Crystal record: Sr2SiGeO6 (P4/mmm)

This crystal was modelled from SrSiO3 (Pm-3m) by making a 1 + 1 superlattice of Si and Ge (110) planes.

r2SCAN: meta-GGA DFT (VASP), gave the structure
HSE06: hybrid DFT (VASP), at the r2SCAN geometry
PBEsol: plane-wave DFT (VASP), relaxed for itself

Computing times, on virtual CPUs of a shared Intel Xeon server
Method | k-points | One run
r2SCAN (VASP) | 7×5×5 | 2.2 min on 1 CPU
PBEsol (VASP) | 7×5×5 | 52 s on 1 CPU
SCAN (VASP) | 7×5×5 | 3.5 min on 1 CPU
LC-ωPBE (VASP) | 4×3×3 | 5 min on 4 CPUs
HSE06 (VASP) | 4×3×3 | 9.3 min on 4 CPUs
RPA@r2SCAN (VASP) | n/a | 68 min on 16 CPUs
HSE06+BSE (VASP) | 7×5×5 | 10 min on 16 CPUs
One run is the wall time to compute the 10-atom cell from scratch, at fixed geometry with those k-points, plus any analysis of its bands, orbitals and charges, which differs between methods. The time of a method with +BSE in its name includes its semilocal bands and screening, but not the run whose gap it borrows. The RPA's time for a cell covers about twenty starts of its program, on the primitive cell and several k-meshes, which count as one run.

Optical values are for the mean permittivity over polarisations, from direct transitions, broadened by 0.1 eV or more, and lack excitons, local fields and phonons. They have a k-mesh of their own (16×12×12), which can leave them a few per cent off. For HSE06 they come from the transitions of r2SCAN, all moved by the difference between the direct gaps, which can jump by a few tenths of an eV where that gap changes its k-point or its bands. In tests on transparent crystals, the index at 589 nm was typically 11% too high in PBEsol and 6% too high in r2SCAN, and 3 or 4% off with the hybrid HSE06. In tests on known crystals, the index and extinction at 193 nm were typically 0.1 off, and at times 0.6. A method whose gap is too narrow can find absorption in a crystal that is really transparent at that wavelength.

The crystal is tetragonal (P4/mmm). Its primitive cell in POSCAR format:
Sr2SiGeO6
1.0
3.7473 0 0
0 5.2738 0
0 0 5.2738
O Ge Si Sr
6 1 1 2
Direct
0.5 0.2427 0.2573
0.5 0.7573 0.7427
0.5 0.7573 0.2573
0.5 0.2427 0.7427
0 0.5 0
0 0 0.5
0.5 0.5 0
0.5 0 0.5
0 0 0
0 0.5 0.5

Si has 6 O at 1.81 to 1.87 Å; Ge has 6 O at 1.87 to 1.92 Å.

At 0 K, PBEsol finds no imaginary vibration at the zone centre, though the machine-learned potential SevenNet-l3i5 finds it unstable, with imaginary vibration at the zone centre (down to 62i cm⁻¹). The RPA's numerical error is about 5 meV per atom in a crystal with a clear gap and 15 in one without, or at times three times that, so it doesn't resolve smaller differences. In RPA@r2SCAN (VASP), at the r2SCAN geometry, this crystal's formation energy from the elements is −2.774 eV/atom.

Property | r2SCAN | HSE06 | PBEsol
Band gap (eV) | 1.88 | 2.96 | 1.20
Formation energy (eV/atom) | −2.750 | n/a | −2.630
Volume per atom (Å³) | 10.42 | n/a | 10.39
Reflectance at 589 nm (%) | 11.4 | 10.0 | 14.6
Refractive index at 589 nm | 2.02 | 1.92 | 2.23
Extinction coefficient at 193 nm | 0.12 | 0.18 | 0.21

In r2SCAN the gap is indirect; the valence edge is mainly O p; the conduction edge is mainly Ge s, Si s and O s. LC-ωPBE typically makes a semiconductor's gap 4.5 eV too wide. The hybrid LC-ωPBE in the program VASP disagrees on the band gap, giving 8.62 eV. Excitons were added by the Bethe-Salpeter equation (HSE06+BSE, in VASP), on r2SCAN bands moved rigidly to the gap of HSE06. The equation's k-mesh and limited bands can put its refractive index 5% off, or 10% near the absorption edge. HSE06's gap is often 1 to 3 eV too narrow in a wide-gap crystal, and about 1 eV in a thin film, which puts the excitons too low by as much, and an index up to 15% too high. In HSE06+BSE, the mean refractive index at 589 nm is 2.04.